Crystal record: NaLi5S6 (Amm2)

NaLi5S6 was modelled from NaS (P-62m) by replacing 83.3% of the Na by Li in an ordered pattern.

Method
PBEsol: plane-wave DFT (GPAW), gave the structure
HSE06: hybrid DFT (VASP), at the PBEsol geometry
PET-OMat-S: machine-learned potential, relaxed for itself
r2SCAN: meta-GGA DFT (VASP), at the PBEsol geometry

Computing times, on virtual CPUs of a shared server
Method | k-points | One run
PBEsol (GPAW) | 4×4×5 | 3.5 min on 2 CPUs
r2SCAN (VASP) | 4×4×5 | not given
HSE06 (VASP) | 2×2×3 | not given
PET-OMat-S | n/a | under 1 s on 1 CPU
One run is the wall time to compute the 12-atom cell from scratch, at fixed geometry with those k-points, plus any analysis of its bands, orbitals and charges, which differs between methods.

A machine-learned potential finds that this structure, once disturbed, distorts and gains at least 20 meV per atom. The formation energy's elemental references include the S8 molecule.

Structure
The crystal is orthorhombic (Amm2). Its primitive cell in POSCAR format:
NaLi5S6
1.0
6.9785 0 0
-3.4893 6.0094 0
0 0 4.984
Na Li S
1 5 6
Direct
0.314 0 0
0.6818 0.6826 0
0.9992 0.3174 0
0.6499 0 0.5
0.3499 0.3475 0.5
0.0024 0.6525 0.5
0.9842 0 0.2869
0.9842 0 0.7131
0.3344 0.6516 0.2173
0.3344 0.6516 0.7827
0.6828 0.3484 0.7827
0.6828 0.3484 0.2173

Na has 6 S at 2.71 to 2.72 Å; Li has 6 S at 2.56 to 2.71 Å.

Properties
Method | Band gap (eV) | Formation energy (eV/atom) | Volume per atom (Å³)
PBEsol | 0.00 | −0.914 | 17.42
HSE06 | 1.10 | n/a | n/a
PET-OMat-S | n/a | −0.889 | 17.90
r2SCAN | 0.38 | n/a | n/a

It has no band gap in PBEsol.

Stability
At 0 K, PET-OMat-S finds it unstable, with imaginary vibration at the zone centre (down to 92i cm⁻¹).